Relaxed structures: Ti2AlC

In Ti2AlC, one Ti atom in 16 was replaced by Cr, Ru or Au. All runs used one cell of 32 atoms, in which the atoms and the lattice relaxed.

Cr substituting for Ti in Ti2AlC (P63/mmc), 1 in 16, relaxed in r2SCAN:
{"group": "P3m1", "cell": {"a": 6.081, "c": 13.617}, "sites": [["Al", "1a", 0, 0, 0.2501], ["Al", "1c", "2/3", "1/3", 0.7512], ["Al", "3d", 0.1615, 0.323, 0.7463], ["Al", "3d", 0.5003, 0.0006, 0.2507], ["C", "1b", "1/3", "2/3", 0.5011], ["C", "1b", "1/3", "2/3", 0.9985], ["C", "3d", 0.3274, 0.1637, 0.5032], ["C", "3d", 0.3338, 0.1669, 0.9992], ["Cr", "1a", 0, 0, 0.5773], ["Ti", "1a", 0, 0, 0.9158], ["Ti", "1c", "2/3", "1/3", 0.0832], ["Ti", "1c", "2/3", "1/3", 0.4199], ["Ti", "3d", 0.0004, 0.5002, 0.5865], ["Ti", "3d", 0.1658, 0.3316, 0.4176], ["Ti", "3d", 0.1669, 0.3338, 0.0834], ["Ti", "3d", 0.5001, 0.0003, 0.914]]}

Cr substituting for Ti in Ti2AlC (P63/mmc), 1 in 16, relaxed in PBEsol:
{"group": "P3m1", "cell": {"a": 6.047, "c": 13.54}, "sites": [["Al", "1a", 0, 0, 0.25], ["Al", "1c", "2/3", "1/3", 0.7512], ["Al", "3d", 0.1618, 0.3236, 0.7464], ["Al", "3d", 0.5003, 0.0005, 0.2507], ["C", "1b", "1/3", "2/3", 0.501], ["C", "1b", "1/3", "2/3", 0.9985], ["C", "3d", 0.3275, 0.1637, 0.5034], ["C", "3d", 0.3338, 0.1669, 0.9991], ["Cr", "1a", 0, 0, 0.5771], ["Ti", "1a", 0, 0, 0.9158], ["Ti", "1c", "2/3", "1/3", 0.083], ["Ti", "1c", "2/3", "1/3", 0.4204], ["Ti", "3d", 0.0009, 0.5004, 0.5863], ["Ti", "3d", 0.1658, 0.3317, 0.4178], ["Ti", "3d", 0.1669, 0.3338, 0.0831], ["Ti", "3d", 0.5001, 0.0003, 0.9142]]}

Cr substituting for Ti in Ti2AlC (P63/mmc), 1 in 16, relaxed in r2SCAN+rVV10:
{"group": "P3m1", "cell": {"a": 6.069, "c": 13.594}, "sites": [["Al", "1a", 0, 0, 0.2501], ["Al", "1c", "2/3", "1/3", 0.7512], ["Al", "3d", 0.1615, 0.323, 0.7463], ["Al", "3d", 0.5003, 0.0006, 0.2508], ["C", "1b", "1/3", "2/3", 0.5011], ["C", "1b", "1/3", "2/3", 0.9985], ["C", "3d", 0.3274, 0.1637, 0.5032], ["C", "3d", 0.3338, 0.1669, 0.9992], ["Cr", "1a", 0, 0, 0.5776], ["Ti", "1a", 0, 0, 0.9157], ["Ti", "1c", "2/3", "1/3", 0.0834], ["Ti", "1c", "2/3", "1/3", 0.4197], ["Ti", "3d", 0.0005, 0.5002, 0.5867], ["Ti", "3d", 0.1658, 0.3316, 0.4174], ["Ti", "3d", 0.1669, 0.3338, 0.0836], ["Ti", "3d", 0.5001, 0.0002, 0.9138]]}

Cr substituting for Ti in Ti2AlC (P63/mmc), 1 in 16, relaxed in HSE06:
{"group": "P3m1", "cell": {"a": 6.057, "c": 13.56}, "sites": [["Al", "1a", 0, 0, 0.25], ["Al", "1c", "2/3", "1/3", 0.7515], ["Al", "3d", 0.1624, 0.3247, 0.7461], ["Al", "3d", 0.5003, 0.0006, 0.2507], ["C", "1b", "1/3", "2/3", 0.5013], ["C", "1b", "1/3", "2/3", 0.9986], ["C", "3d", 0.3275, 0.1637, 0.5033], ["C", "3d", 0.3338, 0.1669, 0.9992], ["Cr", "1a", 0, 0, 0.5764], ["Ti", "1a", 0, 0, 0.9161], ["Ti", "1c", "2/3", "1/3", 0.0829], ["Ti", "1c", "2/3", "1/3", 0.4205], ["Ti", "3d", 0.0001, 0.5001, 0.5862], ["Ti", "3d", 0.1656, 0.3311, 0.4182], ["Ti", "3d", 0.1669, 0.3339, 0.0829], ["Ti", "3d", 0.5001, 0.0002, 0.9144]]}

Cr substituting for Ti in Ti2AlC (P63/mmc), 1 in 16, relaxed in HISS:
{"group": "P3m1", "cell": {"a": 6.031, "c": 13.523}, "sites": [["Al", "1a", 0, 0, 0.2499], ["Al", "1c", "2/3", "1/3", 0.7518], ["Al", "3d", 0.1625, 0.3251, 0.7459], ["Al", "3d", 0.5004, 0.0008, 0.2507], ["C", "1b", "1/3", "2/3", 0.5015], ["C", "1b", "1/3", "2/3", 0.9987], ["C", "3d", 0.3277, 0.1638, 0.5032], ["C", "3d", 0.3338, 0.1669, 0.9992], ["Cr", "1a", 0, 0, 0.5762], ["Ti", "1a", 0, 0, 0.916], ["Ti", "1c", "2/3", "1/3", 0.0829], ["Ti", "1c", "2/3", "1/3", 0.4204], ["Ti", "3d", 0, 0.5, 0.9143], ["Ti", "3d", 0.1654, 0.3309, 0.4183], ["Ti", "3d", 0.167, 0.3339, 0.0829], ["Ti", "3d", 0.5, 0.0001, 0.5862]]}

Ru substituting for Ti in Ti2AlC (P63/mmc), 1 in 16, relaxed in r2SCAN:
{"group": "P3m1", "cell": {"a": 6.068, "c": 13.686}, "sites": [["Al", "1a", 0, 0, 0.2501], ["Al", "1c", "2/3", "1/3", 0.7521], ["Al", "3d", 0.0007, 0.5004, 0.25], ["Al", "3d", 0.164, 0.3281, 0.7477], ["C", "1b", "1/3", "2/3", 0.5019], ["C", "1b", "1/3", "2/3", 0.9987], ["C", "3d", 0.3339, 0.1669, 0.9994], ["C", "3d", 0.3343, 0.1672, 0.5001], ["Ru", "1a", 0, 0, 0.5883], ["Ti", "1a", 0, 0, 0.9163], ["Ti", "1c", "2/3", "1/3", 0.0829], ["Ti", "1c", "2/3", "1/3", 0.4174], ["Ti", "3d", 0, 0.5, 0.9139], ["Ti", "3d", 0.1657, 0.3314, 0.4166], ["Ti", "3d", 0.1669, 0.3337, 0.0832], ["Ti", "3d", 0.5002, 0.0004, 0.5866]]}

Ru substituting for Ti in Ti2AlC (P63/mmc), 1 in 16, relaxed in PBEsol:
{"group": "P3m1", "cell": {"a": 6.033, "c": 13.606}, "sites": [["Al", "1a", 0, 0, 0.25], ["Al", "1c", "2/3", "1/3", 0.752], ["Al", "3d", 0.0006, 0.5003, 0.25], ["Al", "3d", 0.1641, 0.3283, 0.7477], ["C", "1b", "1/3", "2/3", 0.5018], ["C", "1b", "1/3", "2/3", 0.9985], ["C", "3d", 0.3339, 0.167, 0.9993], ["C", "3d", 0.3341, 0.167, 0.5004], ["Ru", "1a", 0, 0, 0.587], ["Ti", "1a", 0, 0, 0.9163], ["Ti", "1c", "2/3", "1/3", 0.0828], ["Ti", "1c", "2/3", "1/3", 0.4179], ["Ti", "3d", 0.0003, 0.5001, 0.5867], ["Ti", "3d", 0.166, 0.3319, 0.4168], ["Ti", "3d", 0.1669, 0.3337, 0.083], ["Ti", "3d", 0.5001, 0.0001, 0.914]]}

Ru substituting for Ti in Ti2AlC (P63/mmc), 1 in 16, relaxed in r2SCAN+rVV10:
{"group": "P3m1", "cell": {"a": 6.056, "c": 13.661}, "sites": [["Al", "1a", 0, 0, 0.2501], ["Al", "1c", "2/3", "1/3", 0.7521], ["Al", "3d", 0.0008, 0.5004, 0.25], ["Al", "3d", 0.1641, 0.3282, 0.7477], ["C", "1b", "1/3", "2/3", 0.5019], ["C", "1b", "1/3", "2/3", 0.9987], ["C", "3d", 0.3339, 0.1669, 0.9994], ["C", "3d", 0.3344, 0.1672, 0.5001], ["Ru", "1a", 0, 0, 0.5884], ["Ti", "1a", 0, 0, 0.9161], ["Ti", "1c", "2/3", "1/3", 0.0832], ["Ti", "1c", "2/3", "1/3", 0.4172], ["Ti", "3d", 0.1657, 0.3315, 0.4164], ["Ti", "3d", 0.1669, 0.3338, 0.0834], ["Ti", "3d", 0.5, 0, 0.9137], ["Ti", "3d", 0.5002, 0.0004, 0.5868]]}

Ru substituting for Ti in Ti2AlC (P63/mmc), 1 in 16, relaxed in HSE06:
{"group": "P3m1", "cell": {"a": 6.041, "c": 13.644}, "sites": [["Al", "1a", 0, 0, 0.2499], ["Al", "1c", "2/3", "1/3", 0.7524], ["Al", "3d", 0.0006, 0.5003, 0.2499], ["Al", "3d", 0.165, 0.3301, 0.7476], ["C", "1b", "1/3", "2/3", 0.502], ["C", "1b", "1/3", "2/3", 0.9987], ["C", "3d", 0.3339, 0.167, 0.9993], ["C", "3d", 0.3343, 0.1672, 0.5], ["Ru", "1a", 0, 0, 0.5886], ["Ti", "1a", 0, 0, 0.9165], ["Ti", "1c", "2/3", "1/3", 0.0824], ["Ti", "1c", "2/3", "1/3", 0.4183], ["Ti", "3d", 0, 0.5, 0.5864], ["Ti", "3d", 0.0004, 0.5002, 0.9142], ["Ti", "3d", 0.1654, 0.3307, 0.4169], ["Ti", "3d", 0.1668, 0.3335, 0.0827]]}

Ru substituting for Ti in Ti2AlC (P63/mmc), 1 in 16, relaxed in HISS:
{"group": "P3m1", "cell": {"a": 6.017, "c": 13.607}, "sites": [["Al", "1a", 0, 0, 0.2498], ["Al", "1c", "2/3", "1/3", 0.7526], ["Al", "3d", 0.0008, 0.5004, 0.25], ["Al", "3d", 0.1657, 0.3313, 0.7475], ["C", "1b", "1/3", "2/3", 0.5021], ["C", "1b", "1/3", "2/3", 0.9988], ["C", "3d", 0.3339, 0.1669, 0.9994], ["C", "3d", 0.3349, 0.1675, 0.4997], ["Ru", "1a", 0, 0, 0.589], ["Ti", "1a", 0, 0, 0.9165], ["Ti", "1c", "2/3", "1/3", 0.0824], ["Ti", "1c", "2/3", "1/3", 0.4183], ["Ti", "3d", 0.0006, 0.5003, 0.9143], ["Ti", "3d", 0.1652, 0.3303, 0.4169], ["Ti", "3d", 0.1668, 0.3335, 0.0828], ["Ti", "3d", 0.5001, 0.0003, 0.5863]]}

Au substituting for Ti in Ti2AlC (P63/mmc), 1 in 16, relaxed in r2SCAN:
{"group": "P3m1", "cell": {"a": 6.104, "c": 13.779}, "sites": [["Al", "1a", 0, 0, 0.2498], ["Al", "1c", "2/3", "1/3", 0.7506], ["Al", "3d", 0.0046, 0.5023, 0.2488], ["Al", "3d", 0.1753, 0.3506, 0.752], ["Au", "1a", 0, 0, 0.619], ["C", "1b", "1/3", "2/3", 0.4995], ["C", "1b", "1/3", "2/3", 0.9998], ["C", "3d", 0.3336, 0.1668, 0], ["C", "3d", 0.3466, 0.1733, 0.4938], ["Ti", "1a", 0, 0, 0.9173], ["Ti", "1c", "2/3", "1/3", 0.0833], ["Ti", "1c", "2/3", "1/3", 0.4099], ["Ti", "3d", 0.1636, 0.3273, 0.4168], ["Ti", "3d", 0.1669, 0.3338, 0.0827], ["Ti", "3d", 0.5002, 0.0004, 0.9158], ["Ti", "3d", 0.5018, 0.0037, 0.5805]]}

Au substituting for Ti in Ti2AlC (P63/mmc), 1 in 16, relaxed in PBEsol:
{"group": "P3m1", "cell": {"a": 6.067, "c": 13.671}, "sites": [["Al", "1a", 0, 0, 0.2501], ["Al", "1c", "2/3", "1/3", 0.75], ["Al", "3d", 0.0034, 0.5017, 0.2493], ["Al", "3d", 0.1734, 0.3468, 0.752], ["Au", "1a", 0, 0, 0.6117], ["C", "1b", "1/3", "2/3", 0.4992], ["C", "1b", "1/3", "2/3", 0.9994], ["C", "3d", 0.3338, 0.1669, 0], ["C", "3d", 0.3449, 0.1724, 0.4953], ["Ti", "1a", 0, 0, 0.9176], ["Ti", "1c", "2/3", "1/3", 0.0832], ["Ti", "1c", "2/3", "1/3", 0.4109], ["Ti", "3d", 0.1643, 0.3285, 0.4167], ["Ti", "3d", 0.167, 0.3339, 0.0827], ["Ti", "3d", 0.5005, 0.0009, 0.9155], ["Ti", "3d", 0.5012, 0.0023, 0.5811]]}

Au substituting for Ti in Ti2AlC (P63/mmc), 1 in 16, relaxed in r2SCAN+rVV10:
{"group": "P3m1", "cell": {"a": 6.092, "c": 13.746}, "sites": [["Al", "1a", 0, 0, 0.2498], ["Al", "1c", "2/3", "1/3", 0.7506], ["Al", "3d", 0.0043, 0.5022, 0.2489], ["Al", "3d", 0.1748, 0.3496, 0.7519], ["Au", "1a", 0, 0, 0.6175], ["C", "1b", "1/3", "2/3", 0.4996], ["C", "1b", "1/3", "2/3", 0.9997], ["C", "3d", 0.3336, 0.1668, 0], ["C", "3d", 0.3463, 0.1731, 0.4941], ["Ti", "1a", 0, 0, 0.9171], ["Ti", "1c", "2/3", "1/3", 0.0835], ["Ti", "1c", "2/3", "1/3", 0.4099], ["Ti", "3d", 0.1638, 0.3276, 0.4166], ["Ti", "3d", 0.1669, 0.3338, 0.0829], ["Ti", "3d", 0.5002, 0.0005, 0.9155], ["Ti", "3d", 0.5017, 0.0034, 0.5809]]}

Au substituting for Ti in Ti2AlC (P63/mmc), 1 in 16, relaxed in HSE06:
{"group": "P3m1", "cell": {"a": 6.083, "c": 13.737}, "sites": [["Al", "1a", 0, 0, 0.2498], ["Al", "1c", "2/3", "1/3", 0.7506], ["Al", "3d", 0.0047, 0.5024, 0.2488], ["Al", "3d", 0.1756, 0.3511, 0.752], ["Au", "1a", 0, 0, 0.6184], ["C", "1b", "1/3", "2/3", 0.4994], ["C", "1b", "1/3", "2/3", 0.9998], ["C", "3d", 0.3336, 0.1668, 0.0001], ["C", "3d", 0.3476, 0.1738, 0.4936], ["Ti", "1a", 0, 0, 0.9178], ["Ti", "1c", "2/3", "1/3", 0.0827], ["Ti", "1c", "2/3", "1/3", 0.41], ["Ti", "3d", 0.1633, 0.3266, 0.4175], ["Ti", "3d", 0.1669, 0.3338, 0.0822], ["Ti", "3d", 0.5002, 0.0004, 0.9163], ["Ti", "3d", 0.5019, 0.0038, 0.58]]}

Au substituting for Ti in Ti2AlC (P63/mmc), 1 in 16, relaxed in HISS:
{"group": "P3m1", "cell": {"a": 6.059, "c": 13.708}, "sites": [["Al", "1a", 0, 0, 0.2497], ["Al", "1c", "2/3", "1/3", 0.7511], ["Al", "3d", 0.0047, 0.5023, 0.2486], ["Al", "3d", 0.1758, 0.3515, 0.7519], ["Au", "1a", 0, 0, 0.6186], ["C", "1b", "1/3", "2/3", 0.4997], ["C", "1b", "1/3", "2/3", 0.9999], ["C", "3d", 0.3335, 0.1667, 0.0001], ["C", "3d", 0.3485, 0.1743, 0.4934], ["Ti", "1a", 0, 0, 0.9177], ["Ti", "1c", "2/3", "1/3", 0.0826], ["Ti", "1c", "2/3", "1/3", 0.4099], ["Ti", "3d", 0.1632, 0.3264, 0.4176], ["Ti", "3d", 0.1669, 0.3337, 0.0821], ["Ti", "3d", 0.5, 0.0001, 0.9163], ["Ti", "3d", 0.502, 0.0039, 0.5802]]}
